Relaxed structures: Fe7Ni3

The outermost plane of Fe on both faces of a (100) film of Fe7Ni3 was replaced by Mn, Co or Ru. The film has 20 atoms in its cell. They relaxed, at the in-plane lattice that an earlier step gave it.

A (100) film of Fe7Ni3, about 13 Å thick ({110} on the underlying cubic axes), spin-polarized, relaxed in PBEsol:
20
Lattice="3.4517 0 0 0 4.9801 0 0 0 24.3135" pbc="T T F"
Fe 1.726 3.732 6.501
Ni 1.726 1.252 6.565
Fe 0 2.494 7.715
Fe 0 4.97 7.674
Fe 1.726 1.26 9.004
Ni 1.726 3.747 8.993
Fe 0 0.006 10.234
Fe 0 2.502 10.309
Ni 1.726 1.225 11.534
Fe 1.726 3.704 11.541
Ni 0 2.422 12.779
Fe 0 4.923 12.773
Fe 1.726 1.145 14.004
Fe 1.726 3.641 14.079
Fe 0 2.387 15.31
Ni 0 4.88 15.32
Fe 1.726 1.153 16.599
Fe 1.726 3.657 16.64
Ni 0 2.395 17.749
Fe 0 4.895 17.813

A (100) film of Fe7Ni3, about 13 Å thick ({110} on the underlying cubic axes), spin-polarized, relaxed in r2SCAN:
20
Lattice="3.4517 0 0 0 4.9801 0 0 0 24.3135" pbc="T T F"
Fe 1.726 3.511 6.13
Ni 1.726 1.04 6.365
Fe 0 2.36 7.5
Fe 0 4.794 7.477
Fe 1.726 1.179 8.875
Ni 1.726 3.649 8.851
Fe 0 4.944 10.137
Fe 0 2.457 10.239
Ni 1.726 1.213 11.499
Fe 1.726 3.685 11.528
Ni 0 2.434 12.814
Fe 0 4.942 12.785
Fe 1.726 1.19 14.074
Fe 1.726 3.683 14.176
Fe 0 2.468 15.438
Ni 0 4.978 15.462
Fe 1.726 1.287 16.813
Fe 1.726 3.833 16.837
Ni 0 2.607 17.949
Fe 0 0.136 18.184

A (100) film of Fe7Ni3, about 13 Å thick ({110} on the underlying cubic axes), with Mn for the outermost Fe, spin-polarized, relaxed in PBEsol:
20
Lattice="3.4517 0 0 0 4.9801 0 0 0 24.3123" pbc="T T F"
Mn 1.726 3.673 6.289
Ni 1.726 1.192 6.575
Fe 0 2.461 7.74
Fe 0 4.928 7.71
Fe 1.726 1.243 9.033
Ni 1.726 3.722 8.97
Fe 0 4.973 10.242
Fe 0 2.488 10.308
Ni 1.726 1.221 11.544
Fe 1.726 3.701 11.521
Ni 0 2.426 12.769
Fe 0 4.926 12.791
Fe 1.726 1.159 14.005
Fe 1.726 3.654 14.07
Fe 0 2.404 15.28
Ni 0 4.905 15.343
Fe 1.726 1.186 16.572
Fe 1.726 3.699 16.603
Ni 0 2.454 17.738
Mn 0 4.954 18.023

A (100) film of Fe7Ni3, about 13 Å thick ({110} on the underlying cubic axes), with Mn for the outermost Fe, spin-polarized, relaxed in r2SCAN:
20
Lattice="3.4517 0 0 0 4.9801 0 0 0 24.3123" pbc="T T F"
Mn 1.726 3.415 5.933
Ni 1.726 0.945 6.395
Fe 0 2.251 7.537
Fe 0 4.698 7.477
Ni 1.726 3.6 8.834
Fe 1.726 1.114 8.889
Fe 0 4.927 10.144
Fe 0 2.451 10.244
Ni 1.726 1.216 11.495
Fe 1.726 3.687 11.53
Ni 0 2.43 12.817
Fe 0 4.94 12.783
Fe 1.726 1.196 14.068
Fe 1.726 3.7 14.168
Fe 0 2.533 15.423
Ni 0 0.047 15.478
Fe 1.726 1.395 16.776
Fe 1.726 3.929 16.835
Ni 0 2.702 17.917
Mn 0 0.232 18.379

A (100) film of Fe7Ni3, about 13 Å thick ({110} on the underlying cubic axes), with Co for the outermost Fe, spin-polarized, relaxed in PBEsol:
20
Lattice="3.4517 0 0 0 4.9801 0 0 0 24.3123" pbc="T T F"
Ni 1.726 1.241 6.568
Co 1.726 3.718 6.597
Fe 0 4.956 7.645
Fe 0 2.495 7.688
Fe 1.726 1.257 9.008
Ni 1.726 3.745 8.998
Fe 0 0.004 10.232
Fe 0 2.498 10.303
Ni 1.726 1.224 11.534
Fe 1.726 3.703 11.534
Ni 0 2.422 12.778
Fe 0 4.924 12.778
Fe 1.726 1.149 14.01
Fe 1.726 3.643 14.08
Fe 0 2.389 15.305
Ni 0 4.882 15.314
Fe 1.726 1.152 16.624
Fe 1.726 3.671 16.668
Ni 0 2.406 17.744
Co 0 4.909 17.715

A (100) film of Fe7Ni3, about 13 Å thick ({110} on the underlying cubic axes), with Co for the outermost Fe, spin-polarized, relaxed in r2SCAN:
20
Lattice="3.4517 0 0 0 4.9801 0 0 0 24.3123" pbc="T T F"
Ni 1.726 1.202 6.327
Co 1.726 3.685 6.342
Fe 0 4.918 7.441
Fe 0 2.468 7.472
Fe 1.726 1.227 8.843
Ni 1.726 3.703 8.873
Fe 0 4.955 10.136
Fe 0 2.465 10.234
Ni 1.726 1.217 11.485
Fe 1.726 3.683 11.539
Ni 0 2.429 12.827
Fe 0 4.944 12.774
Fe 1.726 1.182 14.079
Fe 1.726 3.672 14.176
Ni 0 4.924 15.439
Fe 0 2.42 15.47
Fe 1.726 1.179 16.84
Fe 1.726 3.709 16.871
Ni 0 2.445 17.985
Co 0 4.942 17.97

A (100) film of Fe7Ni3, about 13 Å thick ({110} on the underlying cubic axes), with Ru for the outermost Fe, spin-polarized, relaxed in PBEsol:
20
Lattice="3.4517 0 0 0 4.9801 0 0 0 24.3123" pbc="T T F"
Ni 1.726 1.226 6.543
Ru 1.726 3.71 6.55
Fe 0 2.462 7.723
Fe 0 4.954 7.693
Fe 1.726 1.239 9.003
Ni 1.726 3.725 9.022
Fe 0 4.974 10.234
Fe 0 2.485 10.298
Ni 1.726 1.222 11.529
Fe 1.726 3.699 11.533
Ni 0 2.425 12.783
Fe 0 4.928 12.78
Fe 1.726 1.162 14.014
Fe 1.726 3.653 14.078
Fe 0 2.408 15.309
Ni 0 4.902 15.291
Fe 1.726 1.184 16.589
Fe 1.726 3.673 16.62
Ni 0 2.421 17.769
Ru 0 4.917 17.762

A (100) film of Fe7Ni3, about 13 Å thick ({110} on the underlying cubic axes), with Ru for the outermost Fe, spin-polarized, relaxed in r2SCAN (doubtful):
20
Lattice="3.4517 0 0 0 4.9801 0 0 0 24.3123" pbc="T T F"
Ru 1.726 3.679 6.09
Ni 1.726 1.198 6.347
Fe 0 2.464 7.502
Fe 0 4.914 7.475
Ni 1.726 3.693 8.848
Fe 1.726 1.213 8.877
Fe 0 4.935 10.148
Fe 0 2.451 10.234
Ni 1.726 1.212 11.497
Fe 1.726 3.677 11.528
Ni 0 2.435 12.815
Fe 0 4.95 12.785
Fe 1.726 1.196 14.079
Fe 1.726 3.692 14.165
Fe 0 2.434 15.435
Ni 0 4.934 15.465
Fe 1.726 1.182 16.81
Fe 1.726 3.713 16.837
Ni 0 2.449 17.965
Ru 0 4.948 18.222
